Relaxed structures: ScPO4

In ScPO4, one P atom in 6 was replaced by Si or As. All runs used one cell of 36 atoms, in which the atoms and the lattice relaxed.

Si substituting for P in ScPO4 (I41/amd), 1 in 6, spin-polarized, relaxed in PBE (VASP):
{"group": "I-4m2", "cell": {"a": 6.677, "c": 17.601}, "sites": [["O", "8i", 0, 0.1789, 0.6108], ["O", "8i", 0, 0.18, 0.2771], ["O", "8i", 0, 0.1865, 0.9398], ["O", "8i", 0, 0.3201, 0.4729], ["O", "8i", 0, 0.3201, 0.8054], ["O", "8i", 0, 0.3212, 0.1392], ["P", "2d", 0, 0.5, 0.75], ["P", "4e", 0, 0, 0.3329], ["P", "4f", 0, 0.5, 0.0827], ["Sc", "2b", 0, 0, 0.5], ["Sc", "2c", 0, 0.5, 0.25], ["Sc", "4e", 0, 0, 0.1648], ["Sc", "4f", 0, 0.5, 0.5853], ["Si", "2a", 0, 0, 0]]}

As substituting for P in ScPO4 (I41/amd), 1 in 6, relaxed in PBE (VASP):
{"group": "I-4m2", "cell": {"a": 6.701, "c": 17.669}, "sites": [["As", "2a", 0, 0, 0], ["O", "8i", 0, 0.1786, 0.6102], ["O", "8i", 0, 0.1786, 0.2776], ["O", "8i", 0, 0.1891, 0.9356], ["O", "8i", 0, 0.321, 0.8053], ["O", "8i", 0, 0.3215, 0.4726], ["O", "8i", 0, 0.3216, 0.1401], ["P", "2d", 0, 0.5, 0.75], ["P", "4e", 0, 0, 0.334], ["P", "4f", 0, 0.5, 0.0837], ["Sc", "2b", 0, 0, 0.5], ["Sc", "2c", 0, 0.5, 0.25], ["Sc", "4e", 0, 0, 0.17], ["Sc", "4f", 0, 0.5, 0.5854]]}
